Crystal record: Y4CSeS (Imma)

Y4CSeS was built from Y4CS2 (Cmmm) by replacing 50% of the S by Se in an ordered pattern.

Method
The geometry is from r2SCAN (VASP, 520 eV cutoff) under symmetry constraints. Single-point runs followed with OFR2 (VASP). Values from PBEsol (Quantum ESPRESSO) and the machine-learned potential PET-OMAD-S follow a separate relaxation.

Computing times, on virtual CPUs of a shared Intel Xeon server
Method | k-points | One run
r2SCAN (VASP) | 5×5×5 | not given
r2SCAN (GPAW) | 5×5×5 | 30 min on 8 CPUs
PBEsol (Quantum ESPRESSO) | 5×5×5 | not given
OFR2 (VASP) | 5×5×5 | not given
SCAN (VASP) | 5×5×5 | not given
PET-OMAD-S | n/a | under 1 s on 1 CPU
One run is the wall time to compute the 14-atom cell from scratch, at fixed geometry with those k-points, plus any analysis of its bands, orbitals and charges, which differs between methods.

The formation energy's elemental references include diamond-cubic C and the S8 molecule. OFR2 is an orbital-free form of r2SCAN, made for metals, which takes the density's Laplacian in place of the kinetic energy density. The density of states is a broadened average over interpolated bands, and can be 20% or more from the value at the Fermi level itself.

Structure
data_Y4CSeS
_symmetry_space_group_name_H-M 'Imma'
_symmetry_Int_Tables_number 74
_cell_length_a 7.664
_cell_length_b 11.046
_cell_length_c 7.88
_cell_angle_alpha 90
_cell_angle_beta 90
_cell_angle_gamma 90
loop_
_atom_site_label
_atom_site_fract_x
_atom_site_fract_y
_atom_site_fract_z
C1 0.25 0.25 0.25
Se1 0 0 0.5
S1 0 0 0
Y1 0 0.25 0.4649
Y2 0 0.25 0.032
Y3 0.25 0.0251 0.25

Properties
Method | Formation energy (eV/atom) | Volume per atom (Å³) | Bulk modulus (GPa) | Density of states within 0.4 eV of E_F (states/eV per atom)
r2SCAN | −1.450 | 23.82 | n/a | 0.50
PBEsol | −1.301 | 23.02 | n/a | 0.56
PET-OMAD-S | −1.301 | 23.22 | 69 | n/a
OFR2 | n/a | n/a | n/a | 0.54

It has no band gap in r2SCAN, and the states at the Fermi level are mainly Y d.

Stability
At 0 K, PET-OMAD-S finds no imaginary vibration at the zone centre. Its r2SCAN energy of mixing from Y4CS2 and Y4CSe2 in the Cmmm structure is +13 meV/atom.